Relaxed structures: V2O5

In V2O5, a fraction x of the V atoms was replaced by Nb. Every composition used one cell of 14 atoms with 4 of these sites, and the atoms and the lattice relaxed.

V2O5 (P21/m), relaxed in HSE06+D3 (VASP):
{"group": "P2_1/m", "cell": {"a": 6.273, "b": 3.524, "c": 7.396, "beta": 90.36}, "sites": [["O", "2e", 0.04, 0.25, 0.7855], ["O", "2e", 0.1483, 0.75, 0.5309], ["O", "2e", 0.2603, 0.25, 0.3141], ["O", "2e", 0.3137, 0.75, 0.0295], ["O", "2e", 0.4373, 0.25, 0.6726], ["V", "2e", 0.1954, 0.25, 0.5969], ["V", "2e", 0.2554, 0.75, 0.2332]]}

V2O5 (P21/m), relaxed in rev-vdW-DF2 (VASP):
{"group": "P2_1/m", "cell": {"a": 6.289, "b": 3.564, "c": 7.191, "beta": 90.14}, "sites": [["O", "2e", 0.0388, 0.25, 0.7975], ["O", "2e", 0.1444, 0.75, 0.5319], ["O", "2e", 0.259, 0.25, 0.307], ["O", "2e", 0.3204, 0.75, 0.0092], ["O", "2e", 0.4415, 0.25, 0.6737], ["V", "2e", 0.1942, 0.25, 0.5979], ["V", "2e", 0.2575, 0.75, 0.2225]]}

NbV3O10 (Pm), relaxed in HSE06+D3 (VASP):
{"group": "Pm", "cell": {"a": 6.424, "b": 3.602, "c": 7.251, "beta": 90.9}, "sites": [["Nb", "1b", 0.2039, 0.5, 0.4007], ["O", "1a", 0.1526, 0, 0.4777], ["O", "1a", 0.3079, 0, 0.9857], ["O", "1a", 0.5656, 0, 0.6697], ["O", "1a", 0.7493, 0, 0.3119], ["O", "1a", 0.962, 0, 0.7889], ["O", "1b", 0.0269, 0.5, 0.2], ["O", "1b", 0.2619, 0.5, 0.6997], ["O", "1b", 0.4619, 0.5, 0.3198], ["O", "1b", 0.6781, 0.5, 0.0167], ["O", "1b", 0.8523, 0.5, 0.5351], ["V", "1a", 0.2401, 0, 0.7789], ["V", "1a", 0.7965, 0, 0.591], ["V", "1b", 0.741, 0.5, 0.2243]]}

NbV3O10 (Pm), relaxed in rev-vdW-DF2 (VASP):
{"group": "Pm", "cell": {"a": 6.42, "b": 3.64, "c": 7.084, "beta": 90.71}, "sites": [["Nb", "1b", 0.2006, 0.5, 0.3988], ["O", "1a", 0.146, 0, 0.477], ["O", "1a", 0.3142, 0, 0.0042], ["O", "1a", 0.559, 0, 0.6726], ["O", "1a", 0.7505, 0, 0.3041], ["O", "1a", 0.9628, 0, 0.7987], ["O", "1b", 0.0282, 0.5, 0.1865], ["O", "1b", 0.2609, 0.5, 0.7069], ["O", "1b", 0.4647, 0.5, 0.3214], ["O", "1b", 0.6715, 0.5, 0.9986], ["O", "1b", 0.8552, 0.5, 0.5354], ["V", "1a", 0.2479, 0, 0.7877], ["V", "1a", 0.7983, 0, 0.5938], ["V", "1b", 0.7401, 0.5, 0.2143]]}

NbVO5 (P21/m), relaxed in rev-vdW-DF2 (VASP):
{"group": "P2_1/m", "cell": {"a": 6.456, "b": 3.69, "c": 7.203, "beta": 90.51}, "sites": [["Nb", "2e", 0.2833, 0.25, 0.7876], ["O", "2e", 0.0332, 0.75, 0.2021], ["O", "2e", 0.1366, 0.25, 0.4662], ["O", "2e", 0.2637, 0.75, 0.6911], ["O", "2e", 0.3318, 0.25, 0.0224], ["O", "2e", 0.4228, 0.75, 0.3302], ["V", "2e", 0.1776, 0.75, 0.4011]]}

Nb3VO10 (Pm), relaxed in HSE06+D3 (VASP):
{"group": "Pm", "cell": {"a": 6.552, "b": 3.724, "c": 7.23, "beta": 90.86}, "sites": [["Nb", "1a", 0.2762, 0, 0.7894], ["Nb", "1b", 0.1858, 0.5, 0.3976], ["Nb", "1b", 0.7237, 0.5, 0.2143], ["O", "1a", 0.1469, 0, 0.4715], ["O", "1a", 0.3134, 0, 0.0203], ["O", "1a", 0.5775, 0, 0.6744], ["O", "1a", 0.7446, 0, 0.3141], ["O", "1a", 0.9654, 0, 0.7848], ["O", "1b", 0.0265, 0.5, 0.1908], ["O", "1b", 0.2681, 0.5, 0.6988], ["O", "1b", 0.4448, 0.5, 0.3275], ["O", "1b", 0.6587, 0.5, 0.9865], ["O", "1b", 0.8586, 0.5, 0.5335], ["V", "1a", 0.8098, 0, 0.5967]]}

Nb3VO10 (Pm), relaxed in rev-vdW-DF2 (VASP):
{"group": "Pm", "cell": {"a": 6.565, "b": 3.757, "c": 7.087, "beta": 91.22}, "sites": [["Nb", "1a", 0.2813, 0, 0.7988], ["Nb", "1b", 0.1854, 0.5, 0.3957], ["Nb", "1b", 0.7227, 0.5, 0.2055], ["O", "1a", 0.1425, 0, 0.4706], ["O", "1a", 0.3174, 0, 0.0391], ["O", "1a", 0.5752, 0, 0.6731], ["O", "1a", 0.7457, 0, 0.3058], ["O", "1a", 0.9686, 0, 0.7947], ["O", "1b", 0.0258, 0.5, 0.1788], ["O", "1b", 0.2649, 0.5, 0.7053], ["O", "1b", 0.4496, 0.5, 0.3327], ["O", "1b", 0.6459, 0.5, 0.971], ["O", "1b", 0.8619, 0.5, 0.5327], ["V", "1a", 0.8132, 0, 0.5963]]}

Nb2O5 (P21/m), relaxed in HSE06+D3 (VASP):
{"group": "P2_1/m", "cell": {"a": 6.648, "b": 3.784, "c": 7.173, "beta": 90.25}, "sites": [["Nb", "2e", 0.1967, 0.75, 0.4004], ["Nb", "2e", 0.2691, 0.25, 0.7947], ["O", "2e", 0.0297, 0.75, 0.1973], ["O", "2e", 0.1445, 0.25, 0.4685], ["O", "2e", 0.2555, 0.75, 0.6985], ["O", "2e", 0.3238, 0.25, 0.0251], ["O", "2e", 0.451, 0.75, 0.3238]]}

Nb2O5 (P21/m), relaxed in rev-vdW-DF2 (VASP):
{"group": "P2_1/m", "cell": {"a": 6.682, "b": 3.812, "c": 6.985, "beta": 90.1}, "sites": [["Nb", "2e", 0.1969, 0.25, 0.6029], ["Nb", "2e", 0.2674, 0.75, 0.1958], ["O", "2e", 0.0316, 0.25, 0.8164], ["O", "2e", 0.1413, 0.75, 0.5318], ["O", "2e", 0.2522, 0.25, 0.294], ["O", "2e", 0.328, 0.75, 0.9562], ["O", "2e", 0.4564, 0.25, 0.674]]}
